Relaxed structures: CdSnGe2O6

Films of CdSnGe2O6 were cut with (001) or (010) faces. Each has the bulk's composition, and bare surfaces. Indices refer to the conventional cell of the ordered crystal (C2/c). The in-plane lattice was held at the bulk's, and all atoms relaxed.

The (010) surface of CdSnGe2O6 (C2/c), 10.0 Å film, relaxed in PBEsol:
40
Lattice="5.3695 0 0 -2.0685 10.425 0 0 0 22.4761" pbc="T T F"
O 0.055 1.493 6.491
O 0.561 8.932 6.491
Cd 4.027 0 6.829
Sn 2.993 5.213 7.648
Ge 0.829 2.191 7.861
Ge -0.213 8.234 7.861
O 1.015 3.931 8.02
O -0.399 6.494 8.02
O 2.521 1.537 8.098
O 3.465 8.888 8.098
O -0.147 1.58 9.293
O 0.763 8.845 9.293
O 3.624 3.953 9.359
O 2.362 6.472 9.359
Ge 3.521 2.18 9.475
Ge 2.464 8.245 9.475
Sn 0.308 5.213 9.74
Cd 1.342 0 10.677
O 2.895 1.398 10.891
O 3.09 9.027 10.891
O 1.44 3.814 11.585
O -0.824 6.611 11.585
Cd 2.993 5.213 11.799
Sn 4.027 0 12.736
Ge 0.814 3.033 13.001
Ge -0.198 7.392 13.001
O 0.711 1.26 13.117
O -0.095 9.165 13.117
O 4.482 3.633 13.183
O 1.504 6.792 13.183
O 1.814 3.676 14.378
O -1.198 6.749 14.378
O 3.32 1.282 14.457
O 2.666 9.143 14.457
Ge 3.506 3.022 14.615
Ge 2.48 7.403 14.615
Sn 1.342 0 14.828
Cd 0.308 5.213 15.647
O 4.28 3.72 15.985
O 1.705 6.705 15.985
